Computed properties of CdMgHg2STe3 (Pm)

CdMgHg2STe3 was built from CdZn3STe3 (Pmm2; itself made from ZnTe by substitution) by replacing Zn by Hg, then replacing 33.3% of the Hg by Mg in an ordered pattern.

PBE: plane-wave DFT (VASP), gave the structure
PBE0: hybrid DFT (VASP), at the PBE geometry
MACE-MPA-0: machine-learned potential, relaxed for itself

Computing times, on virtual CPUs of a shared server
Method | k-points | One run
PBE (VASP) | 6×3×4 | 2.1 min on 1 CPU
r2SCAN+D4 (VASP) | 6×3×4 | 2.9 min on 2 CPUs
PBE0 (VASP) | 3×2×2 | 3.6 min on 2 CPUs
MACE-MPA-0 | n/a | under 1 s on 1 CPU
One run is the wall time to compute the 8-atom cell from scratch, at fixed geometry with those k-points, plus any analysis of its bands, orbitals and charges, which differs between methods.

Spin-orbit coupling is left out of the properties listed below, though the crystal holds Hg and Te. The formation energy's elemental references include the S8 molecule.

data_CdMgHg2STe3
_symmetry_space_group_name_H-M 'Pm'
_symmetry_Int_Tables_number 6
_cell_length_a 6.384
_cell_length_b 4.575
_cell_length_c 9.124
_cell_angle_alpha 90
_cell_angle_beta 90.14
_cell_angle_gamma 90
loop_
_atom_site_label
_atom_site_fract_x
_atom_site_fract_y
_atom_site_fract_z
S1 0.2545 0 0.0043
Mg1 0.4814 0 0.2225
Hg1 0.4896 0 0.7661
Hg2 0.0322 0.5 0.0092
Cd1 0.9925 0.5 0.4988
Te1 0.7367 0.5 0.2433
Te2 0.2571 0 0.4942
Te3 0.7561 0.5 0.7616

Property | PBE | PBE0 | MACE-MPA-0
Band gap (eV) | 0.04 | 1.43 | n/a
Formation energy (eV/atom) | −0.417 | n/a | −0.448
Volume per atom (Å³) | 33.31 | n/a | 33.74
Bulk modulus (GPa) | 37 | n/a | 37
Shear modulus (GPa) | 13 | n/a | 14
Debye temperature from elasticity (K) | 154 | n/a | 158

The PBE gap is so narrow that the bands may be crossed or inverted.

At 0 K, PBE finds no imaginary vibration at the zone centre. Its PBE energy of mixing from CdHg3STe3 and CdMg3STe3 in the Pmm2 structure is +14 meV/atom.